Relaxed structures: MgNi2AuN

In MgNi2AuN, a fraction x of the Mg atoms was replaced by Mn. Every composition used one cell of 10 atoms with 2 of these sites, and the atoms and the lattice relaxed.

MgNi2AuN (P4/mmm), relaxed in optPBE-vdW (VASP):
{"group": "P4/mmm", "cell": {"a": 3.863, "c": 4.189}, "sites": [["Au", "1c", 0.5, 0.5, 0], ["Mg", "1a", 0, 0, 0], ["N", "1b", 0, 0, 0.5], ["Ni", "2e", 0, 0.5, 0.5]]}

MgNi2AuN (P4/mmm), relaxed in HSE12s (our DFT code):
{"group": "P4/mmm", "cell": {"a": 3.858, "c": 4.079}, "sites": [["Au", "1c", 0.5, 0.5, 0], ["Mg", "1a", 0, 0, 0], ["N", "1b", 0, 0, 0.5], ["Ni", "2e", 0, 0.5, 0.5]]}

MgMnNi4Au2N2 (I4/mmm), spin-polarized, not the ground state, relaxed in PBEsol (our DFT code):
{"group": "I4/mmm", "cell": {"a": 5.367, "c": 7.982}, "sites": [["Au", "4c", 0, 0.5, 0], ["Mg", "2b", 0, 0, 0.5], ["Mn", "2a", 0, 0, 0], ["N", "4e", 0, 0, 0.2355], ["Ni", "8f", 0.25, 0.25, 0.25]]}

MgMnNi4Au2N2 (I4/mmm), spin-polarized, not the ground state, relaxed in optPBE-vdW (VASP):
{"group": "I4/mmm", "cell": {"a": 5.48, "c": 8.092}, "sites": [["Au", "4c", 0, 0.5, 0], ["Mg", "2b", 0, 0, 0.5], ["Mn", "2a", 0, 0, 0], ["N", "4e", 0, 0, 0.2367], ["Ni", "8f", 0.25, 0.25, 0.25]]}

MgMnNi4Au2N2 (I4/mmm), spin-polarized, not the ground state, relaxed in r2SCAN+rVV10 (our DFT code):
{"group": "I4/mmm", "cell": {"a": 5.39, "c": 8.004}, "sites": [["Au", "4c", 0, 0.5, 0], ["Mg", "2b", 0, 0, 0.5], ["Mn", "2a", 0, 0, 0], ["N", "4e", 0, 0, 0.238], ["Ni", "8f", 0.25, 0.25, 0.25]]}

MgMnNi4Au2N2 (I4/mmm), spin-polarized, not the ground state, relaxed in HSE06 (our DFT code) (doubtful):
{"group": "I4/mmm", "cell": {"a": 5.503, "c": 7.978}, "sites": [["Au", "4c", 0, 0.5, 0], ["Mg", "2b", 0, 0, 0.5], ["Mn", "2a", 0, 0, 0], ["N", "4e", 0, 0, 0.2403], ["Ni", "8f", 0.25, 0.25, 0.25]]}

MgMnNi4Au2N2 (I4/mmm), spin-polarized, not the ground state, relaxed in HSE12s (our DFT code) (doubtful):
{"group": "I4/mmm", "cell": {"a": 5.568, "c": 7.968}, "sites": [["Au", "4c", 0, 0.5, 0], ["Mg", "2b", 0, 0, 0.5], ["Mn", "2a", 0, 0, 0], ["N", "4e", 0, 0, 0.2419], ["Ni", "8f", 0.25, 0.25, 0.25]]}

MnNi2AuN (P4/mmm), spin-polarized, relaxed in r2SCAN (our DFT code):
{"group": "P4/mmm", "cell": {"a": 3.842, "c": 3.935}, "sites": [["Au", "1c", 0.5, 0.5, 0], ["Mn", "1a", 0, 0, 0], ["N", "1b", 0, 0, 0.5], ["Ni", "2e", 0, 0.5, 0.5]]}

MnNi2AuN (P4/mmm), spin-polarized, relaxed in PBEsol (our DFT code):
{"group": "P4/mmm", "cell": {"a": 3.824, "c": 3.836}, "sites": [["Au", "1c", 0.5, 0.5, 0], ["Mn", "1a", 0, 0, 0], ["N", "1b", 0, 0, 0.5], ["Ni", "2e", 0, 0.5, 0.5]]}

MnNi2AuN (P4/mmm), spin-polarized, relaxed in r2SCAN+rVV10 (our DFT code):
{"group": "P4/mmm", "cell": {"a": 3.828, "c": 3.919}, "sites": [["Au", "1c", 0.5, 0.5, 0], ["Mn", "1a", 0, 0, 0], ["N", "1b", 0, 0, 0.5], ["Ni", "2e", 0, 0.5, 0.5]]}

MnNi2AuN (P4/mmm), spin-polarized, relaxed in HSE06 (our DFT code):
{"group": "P4/mmm", "cell": {"a": 3.91, "c": 3.926}, "sites": [["Au", "1c", 0.5, 0.5, 0], ["Mn", "1a", 0, 0, 0], ["N", "1b", 0, 0, 0.5], ["Ni", "2e", 0, 0.5, 0.5]]}
